Relaxed structures: TaSiC2

Films of TaSiC2 with (010) faces were cut to different thicknesses. Each has the bulk's composition, and bare surfaces. Indices refer to the conventional cell of the ordered crystal (Cm). The in-plane lattice was held at the bulk's, and all atoms relaxed.

TaSiC2 (Cm), relaxed in r2SCAN:
{"group": "Cm", "cell": {"a": 11.042, "b": 3.248, "c": 6.152, "beta": 121.84}, "sites": [["C", "2a", 0.0362, 0.5, 0.9082], ["C", "2a", 0.0548, 0, 0.3559], ["C", "2a", 0.2867, 0, 0.9803], ["C", "2a", 0.3096, 0.5, 0.435], ["Si", "2a", 0.2413, 0.5, 0.0903], ["Si", "2a", 0.4922, 0, 0.172], ["Ta", "2a", 0.0396, 0, 0.6936], ["Ta", "2a", 0.2897, 0, 0.6147]]}

TaSiC2 (Cm), relaxed in PBEsol:
{"group": "Cm", "cell": {"a": 10.962, "b": 3.236, "c": 6.161, "beta": 121.96}, "sites": [["C", "2a", 0.0346, 0.5, 0.9072], ["C", "2a", 0.0541, 0, 0.3567], ["C", "2a", 0.2859, 0, 0.9782], ["C", "2a", 0.3088, 0.5, 0.4341], ["Si", "2a", 0.2417, 0.5, 0.0904], ["Si", "2a", 0.4931, 0, 0.1734], ["Ta", "2a", 0.0406, 0, 0.6927], ["Ta", "2a", 0.2912, 0, 0.6175]]}

The (010) surface of TaSiC2 (Cm), 4.9 Å film, relaxed in r2SCAN:
24
Lattice="9.3858 0.0236 0 -0.2296 6.1475 0 0 0 16.2388" pbc="T T F"
C 6.329 0.915 6.423
C 8.874 5.415 6.451
C 2.084 1.032 6.621
C 3.723 4.839 6.561
Ta 1.717 5.07 6.582
Ta 4.289 0.667 6.698
Si 0.252 1.058 6.669
Si 7.072 5.622 6.768
C 8.819 1.937 8.119
Ta 6.521 2.036 8.119
Si 2.468 2.14 8.119
C 4.329 2.35 8.119
C 1.51 3.701 8.119
Ta 8.818 4.067 8.119
Si 4.558 4.247 8.119
C 6.516 4.346 8.119
Ta 4.289 0.667 9.54
Si 7.072 5.622 9.471
C 2.084 1.032 9.618
Si 0.252 1.058 9.57
C 3.723 4.839 9.678
Ta 1.717 5.07 9.657
C 6.329 0.915 9.816
C 8.874 5.415 9.788

The (010) surface of TaSiC2 (Cm), 4.9 Å film, relaxed in PBEsol:
24
Lattice="9.3076 0.0038 0 -0.2407 6.1566 0 0 0 16.2388" pbc="T T F"
C 6.288 0.924 6.418
C 8.789 5.398 6.449
C 2.076 1.026 6.606
C 3.69 4.838 6.552
Ta 1.679 5.072 6.602
Ta 4.247 0.655 6.703
Si 0.246 1.053 6.677
Si 6.987 5.617 6.767
C 8.748 1.93 8.119
Ta 6.461 2.04 8.119
Si 2.44 2.124 8.119
C 4.298 2.335 8.119
C 1.491 3.685 8.119
Ta 8.725 4.059 8.119
Si 4.509 4.251 8.119
C 6.451 4.337 8.119
Ta 4.247 0.655 9.535
Si 6.987 5.617 9.471
C 2.076 1.026 9.633
Si 0.246 1.053 9.562
Ta 1.679 5.072 9.637
C 3.69 4.838 9.686
C 6.288 0.924 9.821
C 8.789 5.398 9.79

The (010) surface of TaSiC2 (Cm), 6.5 Å film, relaxed in r2SCAN:
32
Lattice="9.3858 0.0236 0 -0.2296 6.1475 0 0 0 17.8582" pbc="T T F"
C 6.327 0.927 6.426
C 3.749 4.883 6.448
C 8.853 5.391 6.379
Ta 1.745 5.009 6.47
Si 7.073 5.609 6.673
Ta 4.252 0.699 6.765
Si 0.226 0.877 6.92
C 2.037 0.923 6.892
Si 4.608 4.305 8.014
C 6.554 4.376 7.956
Ta 6.489 2.057 8.057
C 4.316 2.446 8.111
C 1.632 3.846 8.099
C 8.763 1.881 8.166
Si 2.453 2.196 8.238
Ta 8.865 3.956 8.188
Si 7.032 5.281 9.62
Ta 4.287 0.87 9.67
C 3.955 4.943 9.692
C 8.894 5.532 9.748
C 6.44 0.784 9.759
Si 0.03 1.22 9.844
Ta 1.681 5.119 9.802
C 1.976 1.29 9.902
Si 4.804 3.963 10.938
C 6.615 4.009 10.966
Ta 8.83 3.785 11.093
Si 2.495 2.523 11.185
C 8.557 1.821 11.411
Ta 6.553 1.947 11.388
C 1.519 3.989 11.432
C 4.275 2.305 11.479

The (010) surface of TaSiC2 (Cm), 6.5 Å film, relaxed in PBEsol:
32
Lattice="9.3076 0.0038 0 -0.2407 6.1566 0 0 0 17.8582" pbc="T T F"
C 6.28 0.935 6.444
C 8.77 5.365 6.374
C 3.724 4.888 6.46
Ta 1.711 5.02 6.477
Si 6.99 5.604 6.69
Ta 4.214 0.693 6.777
Si 0.215 0.884 6.903
C 2.029 0.927 6.867
Si 4.552 4.291 8.024
C 6.488 4.347 7.963
Ta 6.443 2.057 8.089
C 4.278 2.42 8.139
C 1.617 3.837 8.097
C 8.691 1.875 8.165
Si 2.411 2.182 8.238
Ta 8.777 3.961 8.16
Si 6.944 5.262 9.62
Ta 4.243 0.881 9.698
C 3.917 4.951 9.694
C 8.811 5.501 9.719
C 6.391 0.76 9.761
Si 0.018 1.21 9.834
Ta 1.669 5.133 9.77
C 1.955 1.266 9.895
Si 4.749 3.964 10.955
C 6.563 4.007 10.991
Ta 8.747 3.774 11.081
Si 2.456 2.524 11.169
C 8.498 1.812 11.398
Ta 6.485 1.943 11.381
C 1.506 4.011 11.414
C 4.237 2.285 11.485

The (010) surface of TaSiC2 (Cm), 8.1 Å film, relaxed in r2SCAN:
40
Lattice="9.3858 0.0236 0 -0.2296 6.1475 0 0 0 19.4776" pbc="T T F"
Ta 4.232 0.89 6.43
C 6.332 0.886 6.367
C 8.846 5.375 6.42
C 2.02 1.114 6.579
Ta 1.719 5.111 6.58
Si 7.043 5.547 6.721
Si 0.223 0.935 6.818
C 3.84 5.15 6.803
Ta 6.555 1.984 8.037
C 8.79 1.883 8.146
Si 2.397 2.14 8.139
C 4.294 2.251 8.102
C 1.622 3.79 8.095
Ta 8.847 4.027 8.13
Si 4.612 4.155 8.146
C 6.531 4.276 8.053
C 6.466 0.747 9.739
Ta 4.318 0.859 9.739
Si 0.06 1.111 9.739
C 1.989 1.187 9.739
C 3.983 4.836 9.739
Ta 1.754 5.039 9.739
Si 6.945 5.206 9.739
C 8.844 5.423 9.739
C 8.79 1.883 11.331
Si 2.397 2.14 11.339
Ta 8.847 4.027 11.348
Si 4.612 4.155 11.331
Ta 6.555 1.984 11.44
C 4.294 2.251 11.376
C 1.622 3.79 11.382
C 6.531 4.276 11.425
Si 0.223 0.935 12.659
C 3.84 5.15 12.675
Si 7.043 5.547 12.757
C 2.02 1.114 12.899
Ta 1.719 5.111 12.897
Ta 4.232 0.89 13.048
C 6.332 0.886 13.11
C 8.846 5.375 13.058

The (010) surface of TaSiC2 (Cm), 8.1 Å film, relaxed in PBEsol:
40
Lattice="9.3076 0.0038 0 -0.2407 6.1566 0 0 0 19.4776" pbc="T T F"
C 6.291 0.888 6.381
C 8.763 5.353 6.429
Ta 4.19 0.859 6.491
C 2.01 1.089 6.593
Ta 1.695 5.11 6.57
C 3.794 5.089 6.741
Si 0.206 0.932 6.825
Si 6.962 5.551 6.751
C 8.721 1.89 8.149
Ta 6.486 1.986 8.054
Si 2.373 2.142 8.146
C 4.266 2.26 8.12
C 1.614 3.806 8.107
Ta 8.764 4.026 8.125
Si 4.55 4.156 8.14
C 6.47 4.261 8.063
C 6.428 0.737 9.739
Ta 4.272 0.852 9.739
Si 0.047 1.119 9.739
C 1.973 1.184 9.739
C 3.943 4.856 9.739
Ta 1.728 5.063 9.739
Si 6.855 5.192 9.739
C 8.762 5.412 9.739
C 8.721 1.89 11.329
Si 2.373 2.142 11.332
Si 4.55 4.156 11.338
Ta 6.486 1.986 11.423
C 4.266 2.26 11.358
C 1.614 3.806 11.371
Ta 8.764 4.026 11.353
C 6.47 4.261 11.415
Si 0.206 0.932 12.653
C 3.794 5.089 12.737
Si 6.962 5.551 12.727
C 2.01 1.089 12.885
Ta 1.695 5.11 12.908
Ta 4.19 0.859 12.986
C 8.763 5.353 13.049
C 6.291 0.888 13.096
